Relaxed structures: PbZnSe2

In PbZnSe2, every Zn atom was replaced by Mg or Hg. Each began in the structure of PbZnSe2, and the atoms and the lattice relaxed within its symmetry.

PbZnSe2 (P3m1), unstable to distortion according to a learned potential, relaxed in rVV10:
{"group": "P3m1", "cell": {"a": 4.137, "c": 8.279}, "sites": [["Pb", "1c", "2/3", "1/3", 0.5105], ["Se", "1b", "1/3", "2/3", 0.318], ["Se", "1c", "2/3", "1/3", 0.9183], ["Zn", "1b", "1/3", "2/3", 0.0032]]}

PbMgSe2 (P3m1), unstable to distortion according to a learned potential, relaxed in rVV10:
{"group": "P3m1", "cell": {"a": 4.31, "c": 8.149}, "sites": [["Mg", "1b", "1/3", "2/3", 0.0007], ["Pb", "1c", "2/3", "1/3", 0.5113], ["Se", "1b", "1/3", "2/3", 0.328], ["Se", "1c", "2/3", "1/3", 0.91]]}

PbHgSe2 (P3m1), unstable to distortion according to a learned potential, relaxed in rVV10:
{"group": "P3m1", "cell": {"a": 4.438, "c": 8.281}, "sites": [["Hg", "1b", "1/3", "2/3", 0.0019], ["Pb", "1c", "2/3", "1/3", 0.5095], ["Se", "1b", "1/3", "2/3", 0.3401], ["Se", "1c", "2/3", "1/3", 0.8985]]}
